Crystal record: CsPbInBr5Cl (P1)

CsPbInBr5Cl was derived from CsPbInCl6 (P312) by replacing 83.3% of the Cl by Br in an ordered pattern.

PBEsol: plane-wave DFT (GPAW), gave the structure
HSE06: hybrid DFT (VASP), at the PBEsol geometry
SevenNet-l3i5: machine-learned potential, relaxed for itself

Computing times, on virtual CPUs of a shared AMD EPYC server
Method | k-points | One run
PBEsol (GPAW) | 4×4×3 | 5.6 min on 2 CPUs
DD-PBE0 (VASP) | 2×2×2 | not given
HSE06 (VASP) | 2×2×2 | not given
SevenNet-l3i5 | n/a | under 1 s on 1 CPU
One run is the wall time to compute the 9-atom cell from scratch, at fixed geometry with those k-points, plus any analysis of its bands, orbitals and charges, which differs between methods. One run of DD-PBE0 (VASP) leaves out the run for its permittivity.

Spin-orbit coupling is left out of the properties listed below, though the crystal holds Pb. The formation energy's elemental references include the Br2 molecule.

The crystal is triclinic (P1). Its primitive cell in JSON:
{"lattice_angstrom": [[-7.4614, -0.0392, 0.1596], [3.6965, -6.2969, -0.0957], [-0.167, 0.0189, 7.6971]], "species": ["Br", "Br", "Br", "Br", "Br", "Cl", "In", "Cs", "Pb"], "fractional": [[0.3769, 0.0351, 0.7082], [0.9597, 0.3524, 0.7052], [0.6494, 0.6285, 0.6978], [0.978, 0.603, 0.2825], [0.4008, 0.35, 0.2864], [0.6501, 0.0306, 0.3122], [0.6693, 0.3322, 0.4976], [0.9821, 0.0024, 0.0132], [0.3336, 0.6659, 0.4969]]}

At 0 K, SevenNet-l3i5 finds no imaginary vibration in a supercell of 72 atoms.

Band gap (eV): PBEsol gives 2.60, HSE06 gives 3.66
Formation energy (eV/atom): PBEsol gives −1.264, SevenNet-l3i5 gives −1.243
Volume per atom (Å³): PBEsol gives 40.29, SevenNet-l3i5 gives 43.60
Bulk modulus (GPa): SevenNet-l3i5 gives 8

In PBEsol the gap is indirect; the valence edge is mainly Br p; the conduction edge is mainly In s and Br p. The hybrid DD-PBE0 in the program VASP disagrees on the band gap, giving 4.73 eV. r2SCAN in the program VASP has no result, as its relaxation didn't settle in 14 steps.